Relaxed structures: NdOF

Films of NdOF with (11-20) faces were cut to different thicknesses. Each has the bulk's composition, and bare surfaces. The in-plane lattice was held at the bulk's, and all atoms relaxed.

The (11-20) surface of NdOF (R-3m), 3.9 Å film, spin-polarized, relaxed in PBEsol:
12
Lattice="6.8795 0 0 -2.224 6.3995 0 0 0 14.9558" pbc="T T F"
F 5.842 0.757 6.432
F -1.186 5.643 6.432
O 3.427 2.433 6.557
O 1.228 3.967 6.557
Nd 1.288 1.707 6.77
Nd 3.368 4.692 6.77
Nd 4.48 1.493 8.186
Nd 0.176 4.907 8.186
O 2.34 0.767 8.399
O 2.315 5.633 8.399
F -0.074 2.443 8.524
F 4.73 3.957 8.524
